Relaxed structures: Ta2O5

In Ta2O5, one Ta atom in 8 was replaced by Zr or W. All runs used one cell of 28 atoms, in which the atoms and the lattice relaxed.

Zr substituting for Ta in Ta2O5 (Pbam), 1 in 8, spin-polarized, relaxed in r2SCAN (VASP):
28
Lattice="5.8764 -0.0765 -3.6739 -5.8764 0.0765 -3.6739 -0.1538 12.1675 0" pbc="T T T"
Zr -0.789 1.768 -5.511
O 0.831 2.848 -5.511
O -2.199 3.354 -5.511
Ta 2.21 4.189 -5.511
O 2.846 6.07 -5.511
Ta -2.371 7.948 -5.511
O 2.022 8.87 -5.511
O -0.922 9.329 -5.511
Ta 0.588 10.364 -5.511
O -0.119 12.082 -5.511
O 4.497 1.365 -3.759
O 1.698 4.58 -3.686
O -4.178 4.656 -3.662
O 4.053 7.581 -3.672
O -1.823 7.658 -3.676
O -4.718 10.648 -3.675
O 1.159 10.572 -3.673
O -1.379 1.441 -3.589
O 0.135 0.026 -1.837
Ta -0.748 1.77 -1.837
O 0.747 2.866 -1.837
O -2.108 3.321 -1.837
Ta 2.167 4.253 -1.837
O 2.807 6.093 -1.837
Ta -2.356 7.935 -1.837
O 2.01 8.902 -1.837
O -0.931 9.388 -1.837
Ta 0.596 10.393 -1.837

Zr substituting for Ta in Ta2O5 (Pbam), 1 in 8, spin-polarized, relaxed in PBEsol (VASP):
28
Lattice="5.937 -0.0514 -3.6762 -5.937 0.0514 -3.6762 -0.1048 12.06 0" pbc="T T T"
Zr -0.784 1.773 -5.514
O 0.828 2.851 -5.514
O -2.254 3.276 -5.514
Ta 2.23 4.173 -5.514
O 2.883 6.036 -5.514
Ta -2.342 7.86 -5.514
O 2.136 8.858 -5.514
O -0.84 9.186 -5.514
Ta 0.643 10.256 -5.514
O -0.095 11.97 -5.514
O 4.576 1.372 -3.753
O 1.724 4.544 -3.686
O -4.213 4.595 -3.666
O 4.133 7.528 -3.673
O -1.804 7.58 -3.679
O 1.192 10.501 -3.676
O -4.745 10.553 -3.677
O -1.36 1.423 -3.6
O 0.108 0.018 -1.838
Ta -0.755 1.773 -1.838
O 0.73 2.875 -1.838
O -2.157 3.25 -1.838
Ta 2.186 4.23 -1.838
O 2.855 6.054 -1.838
Ta -2.331 7.843 -1.838
O 2.124 8.886 -1.838
O -0.848 9.241 -1.838
Ta 0.65 10.284 -1.838

W substituting for Ta in Ta2O5 (Pbam), 1 in 8, relaxed in r2SCAN (VASP):
28
Lattice="5.6303 0.0122 -3.5723 -5.6303 -0.0122 -3.5723 0.0253 12.004 0" pbc="T T T"
O 0.005 0.039 -5.358
W -0.877 1.699 -5.358
O 0.535 2.776 -5.358
O -2.227 3.199 -5.358
Ta 1.936 4.344 -5.358
O -2.799 5.986 -5.358
Ta -1.896 7.693 -5.358
O 2.27 8.795 -5.358
O -0.554 9.232 -5.358
Ta 0.915 10.316 -5.358
O -1.493 1.393 -3.613
O -4.353 4.594 -3.573
O 1.277 4.606 -3.571
O -1.263 7.358 -3.572
O 4.368 7.37 -3.573
O -4.086 10.647 -3.574
O 1.544 10.659 -3.571
O 4.137 1.405 -3.532
Ta -0.89 1.698 -1.786
O 0.577 2.758 -1.786
O -2.281 3.182 -1.786
Ta 1.944 4.308 -1.786
O -2.788 5.989 -1.786
Ta -1.891 7.707 -1.786
O 2.275 8.79 -1.786
O -0.542 9.207 -1.786
Ta 0.911 10.311 -1.786
O -0.031 11.981 -1.786

W substituting for Ta in Ta2O5 (Pbam), 1 in 8, relaxed in PBEsol (VASP):
28
Lattice="5.6891 0.0138 -3.5772 -5.6891 -0.0138 -3.5772 0.0289 11.9399 0" pbc="T T T"
O 0.005 0.043 -5.366
W -0.874 1.699 -5.366
O 0.532 2.786 -5.366
O -2.254 3.156 -5.366
Ta 1.968 4.312 -5.366
O -2.827 5.953 -5.366
Ta -1.924 7.66 -5.366
O 2.303 8.773 -5.366
O -0.549 9.158 -5.366
Ta 0.916 10.251 -5.366
O -1.475 1.394 -3.618
O -4.368 4.561 -3.578
O 1.321 4.575 -3.576
O -1.305 7.32 -3.576
O 4.384 7.334 -3.578
O -4.16 10.586 -3.578
O 1.529 10.6 -3.576
O 4.214 1.407 -3.536
Ta -0.886 1.698 -1.789
O 0.577 2.77 -1.789
O -2.313 3.138 -1.789
Ta 1.977 4.277 -1.789
O -2.814 5.955 -1.789
Ta -1.92 7.672 -1.789
O 2.311 8.77 -1.789
O -0.538 9.132 -1.789
Ta 0.911 10.246 -1.789
O -0.026 11.919 -1.789
